TiMo3C4 (P-6m2)

This crystal was derived from WMo3N4 (P-6m2; itself made from MoN by substitution) by replacing W by Ti, then replacing N by C.

Method
The geometry is from PBEsol (GPAW, 850 eV cutoff) under symmetry constraints. Single-point runs followed with r2SCAN (our DFT code). Values from the machine-learned potential MACE-MPA-0 follow a separate relaxation.

Computing times, on virtual CPUs of a shared Intel Xeon (Granite Rapids) server
Method | k-points | One run
PBEsol (GPAW) | 14×14×3 | not given
r2SCAN (our DFT code) | 14×14×3 | 3.1 min on 1 CPU
HSEsol (our DFT code) | 8×8×2 | 3.4 min on 2 CPUs
MACE-MPA-0 | n/a | under 1 s on 1 CPU
One run is the wall time to compute the 8-atom cell from scratch, at fixed geometry with those k-points, plus any analysis of its bands, orbitals and charges, which differs between methods.

The formation energy's elemental references include diamond-cubic C. The spins were started parallel, and another order may lie lower.

Properties
Formation energy (eV/atom): PBEsol gives −0.106, MACE-MPA-0 gives −0.113
Spin moment per atom (μB): PBEsol gives 0.09, r2SCAN gives 0.13
Volume per atom (Å³): PBEsol gives 10.30, MACE-MPA-0 gives 10.44
Bulk modulus (GPa): MACE-MPA-0 gives 372

It has no band gap in PBEsol, and the states at the Fermi level are mainly Mo d and Ti d.

Stability
At 0 K, MACE-MPA-0 finds no imaginary vibration in a supercell of 32 atoms.

Structure
The crystal is hexagonal (P-6m2). Its primitive cell in JSON:
{"lattice_angstrom": [[2.9107, 0.0, 0.0], [-1.4553, 2.5207, 0.0], [0.0, 0.0, 11.2342]], "species": ["C", "C", "C", "C", "Mo", "Mo", "Mo", "Ti"], "fractional": [[0.3333, 0.6667, 0.128], [0.6667, 0.3333, 0.3775], [0.6667, 0.3333, 0.6225], [0.3333, 0.6667, 0.872], [0.0, 0.0, 0.5], [0.0, 0.0, 0.248], [0.0, 0.0, 0.752], [0.0, 0.0, 0.0]]}